Computed properties of Ba2GaSnP (P21/m)

The starting structure is a calculated one from the Alexandria database (agm005001650).

Method
The geometry is from r2SCAN (VASP, 520 eV cutoff) under symmetry constraints. Single-point runs followed with the hybrid HSE06 (VASP). Values from PBEsol (VASP) and the machine-learned potential SevenNet-0 follow a separate relaxation.

Computing times, on virtual CPUs of a shared Intel Xeon server
Method | k-points | One run
r2SCAN (VASP) | 4×6×3 | 6.6 min on 8 CPUs
PBEsol (VASP) | 4×6×3 | 3.5 min on 4 CPUs
TPSS (VASP) | 4×6×3 | 12 min on 2 CPUs
MS0 (VASP) | 4×6×3 | 6.2 min on 4 CPUs
PBEsol0 (VASP) | 2×4×2 | 5.9 min on 16 CPUs
HSE06 (VASP) | 2×4×2 | 8.7 min on 16 CPUs
SevenNet-0 | n/a | under 1 s on 1 CPU
One run is the wall time to compute the 10-atom cell from scratch, at fixed geometry with those k-points, plus any analysis of its bands, orbitals and charges, which differs between methods.

The formation energy's elemental references include orthorhombic P.

Structure
The crystal is monoclinic (P21/m). Its primitive cell in POSCAR format:
Ba2GaSnP
1.0
7.9055 0 -0.0047
0 4.5925 0
-3.0794 0 9.6457
P Ga Sn Ba
2 2 2 4
Direct
0.8235 0.75 0.8258
0.1765 0.25 0.1742
0.5197 0.75 0.7421
0.4803 0.25 0.2579
0.6714 0.75 0.2995
0.3286 0.25 0.7005
0.1984 0.75 0.3967
0.8016 0.25 0.6033
0.2311 0.75 0.9679
0.7689 0.25 0.0321

Properties
Band gap (eV): r2SCAN gives 0.06, HSE06 gives 0.30, PBEsol gives 0.00
Formation energy (eV/atom): r2SCAN gives −0.930, PBEsol gives −0.787, SevenNet-0 gives −0.854
Volume per atom (Å³): r2SCAN gives 35.01, PBEsol gives 33.42, SevenNet-0 gives 35.56
Bulk modulus (GPa): SevenNet-0 gives 29

The hybrid PBEsol0 in the program VASP disagrees on the band gap, giving 0.83 eV.

Stability
At 0 K, SevenNet-0 finds no imaginary vibration in a supercell of 40 atoms.